HfZrNb2Ge4 (Pmmm)

This crystal was modelled from HfZrTi2Si4 (Pmm2; itself made from TiSi by substitution) by replacing Ti by Nb, then replacing Si by Ge.

How was it computed?
GPAW relaxed the cell in PBEsol, with GPAW's PBE PAW data sets, plane waves to 550 eV, Gaussian smearing of 0.1 eV. A copy was also relaxed with the machine-learned potential MACE-MPA-0.

Computing times, on virtual CPUs of a shared server
Method | k-points | One run
PBEsol (GPAW) | 11×5×9 | 4.5 min on 2 CPUs
MS2 (GPAW) | 11×5×9 | 4.4 min on 6 CPUs
MACE-MPA-0 | n/a | under 1 s on 1 CPU
One run is the wall time to compute the 8-atom cell from scratch, at fixed geometry with those k-points, plus any analysis of its bands, orbitals and charges, which differs between methods.

The density of states is a broadened average over interpolated bands, and can be 20% or more from the value at the Fermi level itself.

Where are the atoms?
Orthorhombic, Pmmm (No. 47), with a = 3.755 Å, b = 4.829 Å, c = 7.670 Å
Ge 2q (0, 0, 0.243), 2t (1/2, 1/2, 0.243)
Nb 1b (1/2, 0, 0), 1e (0, 1/2, 0)
Zr 1d (1/2, 0, 1/2)
Hf 1g (0, 1/2, 1/2)

What is known of its stability?
At 0 K, MACE-MPA-0 finds it unstable, with imaginary vibration at the zone centre (down to 41i cm⁻¹).

What does the calculation predict?
Property | PBEsol | MACE-MPA-0
Formation energy (eV/atom) | −0.430 | −0.381
Volume per atom (Å³) | 17.38 | 17.73
Density of states at E_F (states/eV per atom) | 0.49 | n/a

It has no band gap in PBEsol.